Computed properties of NiFeSb2O8 (Cmmm)

This crystal was built from CrMnSb2O8 (Cmmm) by replacing Cr by Ni, then replacing Mn by Fe.

The geometry is from r2SCAN (VASP, 520 eV cutoff) under symmetry constraints. Values from PBEsol (VASP) and the machine-learned potential SevenNet-0 follow a separate relaxation.

Computing times, on virtual CPUs of a shared Intel Xeon server
Method | k-points | One run
r2SCAN (VASP) | 8×8×6 | not given
r2SCAN (GPAW) | 8×8×6 | 22 min on 8 CPUs
PBEsol (VASP) | 8×8×6 | not given
r2SCAN-L (VASP) | 8×8×6 | not given
HSE06 (VASP) | 4×4×3 | not given
SevenNet-0 | n/a | under 1 s on 1 CPU
One run is the wall time to compute the 12-atom cell from scratch, at fixed geometry with those k-points, plus any analysis of its bands, orbitals and charges, which differs between methods.

r2SCAN tends to overstate a metal's moments. r2SCAN often misses the gap of magnetic compounds like this one. The density of states is a broadened average over interpolated bands, and can be 20% or more from the value at the Fermi level itself. The spins were started parallel, and another order may lie lower.

The crystal is orthorhombic (Cmmm). Its primitive cell in extended XYZ format, in Å:
12
Lattice="-3.2695 3.1701 0 3.2695 3.1701 0 0 0 -6.1515" pbc="T T T"
O -1.309 3.17 0
O 1.309 3.17 0
O -1.266 3.17 -3.076
O 1.266 3.17 -3.076
O 0 1.203 -1.458
O 0 5.137 -4.693
O 0 5.137 -1.458
O 0 1.203 -4.693
Ni 0 0 -3.076
Fe 0 0 0
Sb 0 3.17 -1.539
Sb 0 3.17 -4.613

Formation energy (eV/atom): r2SCAN gives −1.462, PBEsol gives −1.295
Spin moment per atom (μB): r2SCAN gives 0.37, PBEsol gives 0.30
Volume per atom (Å³): r2SCAN gives 10.63, PBEsol gives 10.49, SevenNet-0 gives 11.51
Bulk modulus (GPa): SevenNet-0 gives 131
Density of states within 0.4 eV of E_F (states/eV per atom): r2SCAN gives 0.29, PBEsol gives 0.33

It has no band gap in r2SCAN, and the states at the Fermi level are mainly Fe d and O p. In GPAW, r2SCAN converged to another spin state. PBEsol+DMFT in the program w2dynamics has no result, as its Monte Carlo chains stayed in different states.

At 0 K, SevenNet-0 finds no imaginary vibration in a supercell of 48 atoms.